Dy3Co4Al4 (I-43m)

The starting structure is that of Ca3Ni4Ga4 (I-43m), with Ca replaced by Dy, Ni replaced by Co, and Ga replaced by Al.

Method
VASP relaxed the atoms and the lattice in PBE, with PBE PAW potentials (Al, Co, Dy_3), a 520 eV cutoff, Gaussian smearing of 0.1 eV and 5×5×5 k-points along the computed cell's own vectors. The spins are collinear and spin–orbit coupling is left out, so no moment has an orbital part. An atom's moment is the part within a sphere round it, so the atoms' moments needn't add up to the cell's.

Computing times, on virtual CPUs of a shared Intel Xeon server
Method | k-points | Work | Runs | Total CPU time
PBE (VASP) | 5×5×5 | 1 cell of 11 atoms, relaxed | 5 | 2.2 h
A total includes any relaxation, mostly from another method's geometry, and further runs for band edges, spin states, other properties or references, whose cells and meshes can differ.

The 4f electrons of Dy are frozen in the core, as in Dy³⁺, so no computed moment includes theirs. By Hund's rules the free ion has 10 μB, from spin and orbit together, and a crystal's field can lower that. The PBE formation energy is against the pure elements, each relaxed by the same method, and has no fitted corrections. In a test on known compounds, such values lay typically 0.05 eV per atom from measured enthalpies, and over 0.18 in one case of ten. It doesn't show whether the crystal is stable against other compounds.

Structure
The crystal is cubic (I-43m). Its 11-atom cell in POSCAR format:
Dy3Co4Al4
1.0
-3.6451 3.6451 3.6451
3.6451 -3.6451 3.6451
3.6451 3.6451 -3.6451
Al Co Dy
4 4 3
Direct
0 0.6042 0
0 0 0.6042
0.3958 0.3958 0.3958
0.6042 0 0
0.2394 0 0
0 0 0.2394
0 0.2394 0
0.7606 0.7606 0.7606
0.5 0.5 0
0 0.5 0.5
0.5 0 0.5

Spin moments in μB, without the 4f electrons of Dy, in the same order of atoms:
PBE: 0.00 0.00 0.00 0.00 0.00 0.00 0.00 0.00 0.00 0.00 0.00

Results
Net spin moment of the 11-atom cell, without the 4f electrons of Dy: PBE gives 0.00 μB
Formation energy: PBE gives −0.421 eV/atom
Volume: PBE gives 17.61 Å³ per atom

In PBE the state given has no atom with a moment of 0.1 μB or more, and no gap or one of under 0.1 eV. Its spins started with sizes of 2.5 μB on Co. The crystal was first relaxed from a start with parallel spins, and two other patterns of signs were then tried at that geometry. Both ended with much the same moments as the first. An order that wasn't tried may lie lower. The relaxation kept the symmetry of the atoms and their starting spins. Any distortions of under 0.02 Å were then averaged out.